Relaxed structures: CsAgBr2

In CsAgBr2, every Cs atom was replaced by K or Rb. Each began in the structure of CsAgBr2, and the atoms and the lattice relaxed within its symmetry.

CsAgBr2 (P4/nmm), relaxed in r2SCAN (our DFT code):
{"group": "P4/nmm", "origin": 2, "cell": {"a": 5.305, "c": 10.249}, "sites": [["Ag", "2c", 0.25, 0.25, 0.0987], ["Br", "2a", 0.25, 0.75, 0], ["Br", "2c", 0.25, 0.25, 0.3557], ["Cs", "2c", 0.25, 0.25, 0.7093]]}

CsAgBr2 (P4/nmm), relaxed in PBEsol+D3(BJ) (GPAW):
{"group": "P4/nmm", "origin": 2, "cell": {"a": 5.082, "c": 9.937}, "sites": [["Ag", "2c", 0.25, 0.25, 0.1079], ["Br", "2a", 0.25, 0.75, 0], ["Br", "2c", 0.25, 0.25, 0.3659], ["Cs", "2c", 0.25, 0.25, 0.7134]]}

CsAgBr2 (P4/nmm), relaxed in r2SCAN+D3(BJ)-ATM (our DFT code):
{"group": "P4/nmm", "origin": 2, "cell": {"a": 5.263, "c": 10.177}, "sites": [["Ag", "2c", 0.25, 0.25, 0.1005], ["Br", "2a", 0.25, 0.75, 0], ["Br", "2c", 0.25, 0.25, 0.3584], ["Cs", "2c", 0.25, 0.25, 0.7104]]}

CsAgBr2 (P4/nmm), relaxed in mBEEF (VASP):
{"group": "P4/nmm", "origin": 2, "cell": {"a": 5.393, "c": 10.441}, "sites": [["Ag", "2c", 0.25, 0.25, 0.0991], ["Br", "2a", 0.25, 0.75, 0], ["Br", "2c", 0.25, 0.25, 0.3535], ["Cs", "2c", 0.25, 0.25, 0.7025]]}

KAgBr2 (P4/nmm), unstable to distortion according to a learned potential, relaxed in PBEsol (our DFT code):
{"group": "P4/nmm", "origin": 2, "cell": {"a": 5.102, "c": 9.746}, "sites": [["Ag", "2c", 0.25, 0.25, 0.108], ["Br", "2a", 0.25, 0.75, 0], ["Br", "2c", 0.25, 0.25, 0.3718], ["K", "2c", 0.25, 0.25, 0.7031]]}

KAgBr2 (P4/nmm), unstable to distortion according to a learned potential, relaxed in PBEsol+D3(BJ) (GPAW):
{"group": "P4/nmm", "origin": 2, "cell": {"a": 4.978, "c": 9.573}, "sites": [["Ag", "2c", 0.25, 0.25, 0.1173], ["Br", "2a", 0.25, 0.75, 0], ["Br", "2c", 0.25, 0.25, 0.3819], ["K", "2c", 0.25, 0.25, 0.7107]]}

KAgBr2 (P4/nmm), unstable to distortion according to a learned potential, relaxed in r2SCAN+D3(BJ)-ATM (our DFT code):
{"group": "P4/nmm", "origin": 2, "cell": {"a": 5.155, "c": 9.745}, "sites": [["Ag", "2c", 0.25, 0.25, 0.108], ["Br", "2a", 0.25, 0.75, 0], ["Br", "2c", 0.25, 0.25, 0.3744], ["K", "2c", 0.25, 0.25, 0.7049]]}

KAgBr2 (P4/nmm), unstable to distortion according to a learned potential, relaxed in mBEEF (VASP):
{"group": "P4/nmm", "origin": 2, "cell": {"a": 5.235, "c": 9.946}, "sites": [["Ag", "2c", 0.25, 0.25, 0.1076], ["Br", "2a", 0.25, 0.75, 0], ["Br", "2c", 0.25, 0.25, 0.3713], ["K", "2c", 0.25, 0.25, 0.6981]]}

RbAgBr2 (P4/nmm), unstable to distortion according to a learned potential, relaxed in PBEsol (our DFT code):
{"group": "P4/nmm", "origin": 2, "cell": {"a": 5.133, "c": 9.919}, "sites": [["Ag", "2c", 0.25, 0.25, 0.1052], ["Br", "2a", 0.25, 0.75, 0], ["Br", "2c", 0.25, 0.25, 0.3651], ["Rb", "2c", 0.25, 0.25, 0.7068]]}

RbAgBr2 (P4/nmm), unstable to distortion according to a learned potential, relaxed in PBEsol+D3(BJ) (GPAW):
{"group": "P4/nmm", "origin": 2, "cell": {"a": 5.016, "c": 9.751}, "sites": [["Ag", "2c", 0.25, 0.25, 0.1133], ["Br", "2a", 0.25, 0.75, 0], ["Br", "2c", 0.25, 0.25, 0.3744], ["Rb", "2c", 0.25, 0.25, 0.7123]]}

RbAgBr2 (P4/nmm), unstable to distortion according to a learned potential, relaxed in r2SCAN+D3(BJ)-ATM (our DFT code):
{"group": "P4/nmm", "origin": 2, "cell": {"a": 5.189, "c": 9.939}, "sites": [["Ag", "2c", 0.25, 0.25, 0.1054], ["Br", "2a", 0.25, 0.75, 0], ["Br", "2c", 0.25, 0.25, 0.3675], ["Rb", "2c", 0.25, 0.25, 0.7084]]}

RbAgBr2 (P4/nmm), unstable to distortion according to a learned potential, relaxed in mBEEF (VASP):
{"group": "P4/nmm", "origin": 2, "cell": {"a": 5.298, "c": 10.162}, "sites": [["Ag", "2c", 0.25, 0.25, 0.1016], ["Br", "2a", 0.25, 0.75, 0], ["Br", "2c", 0.25, 0.25, 0.3619], ["Rb", "2c", 0.25, 0.25, 0.7]]}

RbAgBr2 (P4/nmm), held on the lattice of CsAgBr2, relaxed in r2SCAN (our DFT code):
{"group": "P4/nmm", "origin": 2, "cell": {"a": 5.305, "c": 10.249}, "sites": [["Ag", "2c", 0.25, 0.25, 0.0985], ["Br", "2a", 0.25, 0.75, 0], ["Br", "2c", 0.25, 0.25, 0.3573], ["Rb", "2c", 0.25, 0.25, 0.7025]]}

RbAgBr2 (P4/nmm), held on the lattice of CsAgBr2, relaxed in PBEsol (our DFT code):
{"group": "P4/nmm", "origin": 2, "cell": {"a": 5.193, "c": 10.11}, "sites": [["Ag", "2c", 0.25, 0.25, 0.1011], ["Br", "2a", 0.25, 0.75, 0], ["Br", "2c", 0.25, 0.25, 0.3583], ["Rb", "2c", 0.25, 0.25, 0.704]]}

RbAgBr2 (P4/nmm), held on the lattice of CsAgBr2, relaxed in PBEsol+D3(BJ) (GPAW):
{"group": "P4/nmm", "origin": 2, "cell": {"a": 5.082, "c": 9.935}, "sites": [["Ag", "2c", 0.25, 0.25, 0.1086], ["Br", "2a", 0.25, 0.75, 0], ["Br", "2c", 0.25, 0.25, 0.3675], ["Rb", "2c", 0.25, 0.25, 0.7085]]}

RbAgBr2 (P4/nmm), held on the lattice of CsAgBr2, relaxed in r2SCAN+D3(BJ)-ATM (our DFT code):
{"group": "P4/nmm", "origin": 2, "cell": {"a": 5.263, "c": 10.177}, "sites": [["Ag", "2c", 0.25, 0.25, 0.1006], ["Br", "2a", 0.25, 0.75, 0], ["Br", "2c", 0.25, 0.25, 0.3599], ["Rb", "2c", 0.25, 0.25, 0.7042]]}

RbAgBr2 (P4/nmm), held on the lattice of CsAgBr2, relaxed in mBEEF (VASP):
{"group": "P4/nmm", "origin": 2, "cell": {"a": 5.394, "c": 10.439}, "sites": [["Ag", "2c", 0.25, 0.25, 0.0996], ["Br", "2a", 0.25, 0.75, 0], ["Br", "2c", 0.25, 0.25, 0.3565], ["Rb", "2c", 0.25, 0.25, 0.6955]]}
